Orthorhombic Zn2AgGaSe4 from first principles

Zn2AgGaSe4 was modelled from Be2CuGaSe4 (I-42m; itself a constructed crystal) by replacing Be by Zn, then rearranging the Cu and Ga atoms into a pattern of space group Amm2, then replacing Cu by Ag.

The geometry is from r2SCAN (VASP, 520 eV cutoff) under symmetry constraints. Values from PBEsol (GPAW) and the machine-learned potential MACE-MPA-0 follow a separate relaxation.

Computing times, on virtual CPUs of a shared Intel Xeon server
Method | k-points | One run
r2SCAN (VASP) | 6×4×4 | not given
PBEsol (GPAW) | 6×4×4 | 3.2 min on 2 CPUs
SCAN (GPAW) | 6×4×4 | 12 min on 8 CPUs
MACE-MPA-0 | n/a | under 1 s on 1 CPU
One run is the wall time to compute the 8-atom cell from scratch, at fixed geometry with those k-points, plus any analysis of its bands, orbitals and charges, which differs between methods.

Optical values are for the mean permittivity over polarisations, from direct transitions, broadened by 0.1 eV or more, and lack excitons, local fields and phonons. They have a k-mesh of their own (10×8×8), which can leave them a few per cent off. In tests on transparent crystals, the index at 589 nm was typically 11% too high in PBEsol and 6% too high in r2SCAN. In tests on known crystals, the index and extinction at 193 nm were typically 0.1 off, and at times 0.6.

{"space_group": "Amm2 (No. 38)", "abc_angstrom": [4.054, 8.228, 11.622], "angles": [90, 90, 90], "sites": [["Zn", "4e", 0.5, 0.2267, 0.2522], ["Ag", "2a", 0, 0, 0.9982], ["Ga", "2a", 0, 0, 0.4928], ["Se", "4d", 0, 0.2417, 0.3739], ["Se", "2b", 0.5, 0, 0.6259], ["Se", "2b", 0.5, 0, 0.1307]]}

Zn has 4 Se at 2.34 to 2.69 Å; Ga has 4 Se at 2.42 to 2.55 Å; Ag has 4 Se at 2.55 to 2.57 Å.

At 0 K, MACE-MPA-0 finds almost no stiffness against one strain.

Formation energy (eV/atom): r2SCAN gives −0.603, PBEsol gives −0.464, MACE-MPA-0 gives −0.522
Volume per atom (Å³): r2SCAN gives 24.23, PBEsol gives 23.78, MACE-MPA-0 gives 25.41
Reflectance at 589 nm (%): r2SCAN gives 23.7, PBEsol gives 26.6
Refractive index at 589 nm: r2SCAN gives 2.85, PBEsol gives 2.99
Extinction coefficient at 193 nm: r2SCAN gives 2.01, PBEsol gives 2.29

It has no band gap in r2SCAN.

A sample of this composition has been made, with a cell that fits I-42m (Kozer et al., 2008).